Computed properties of NiVS4 (P-6m2)

NiVS4 was modelled from CrVS4 (P-6m2; itself made from MoS2 by substitution) by replacing Cr by Ni.

Structure relaxed by PBE+D3(BJ) in the program VASP. Also run on that structure: r2SCAN (VASP).

Computing times, on virtual CPUs of a shared server
Method | k-points | One run
PBE+D3(BJ) (VASP) | 15×15×4 | 2.7 min on 2 CPUs
r2SCAN (VASP) | 15×15×4 | 15 min on 4 CPUs
One run is the wall time to compute the 6-atom cell from scratch, at fixed geometry with those k-points, plus any analysis of its bands, orbitals and charges, which differs between methods.

A machine-learned potential finds that this structure, once disturbed, distorts and gains at least 22 meV per atom. The density of states is a broadened average over interpolated bands, and can be 20% or more from the value at the Fermi level itself. The formation energy's elemental references include the S8 molecule. Bulk NiVS4 was computed with parallel spins. At its relaxed geometry under PBE+D3(BJ), the lower of two antiparallel starts ends within 15 meV per magnetic atom, so the true order is left open.

The crystal is hexagonal, P-6m2 (No. 187), with a = 3.242 Å, c = 10.667 Å. Its sites are S 2i (2/3, 1/3, 0.3877), 2h (1/3, 2/3, 0.1352); V 1e (2/3, 1/3, 0); Ni 1d (1/3, 2/3, 1/2).

Formation energy (eV/atom): PBE+D3(BJ) gives −0.574
Spin moment per atom (μB): PBE+D3(BJ) gives 0.07, r2SCAN gives 0.11
Volume per atom (Å³): PBE+D3(BJ) gives 16.18
Density of states at E_F (states/eV per atom): PBE+D3(BJ) gives 0.60, r2SCAN gives 0.50

It has no band gap in PBE+D3(BJ), and the states at the Fermi level are mainly V d, Ni d and S p.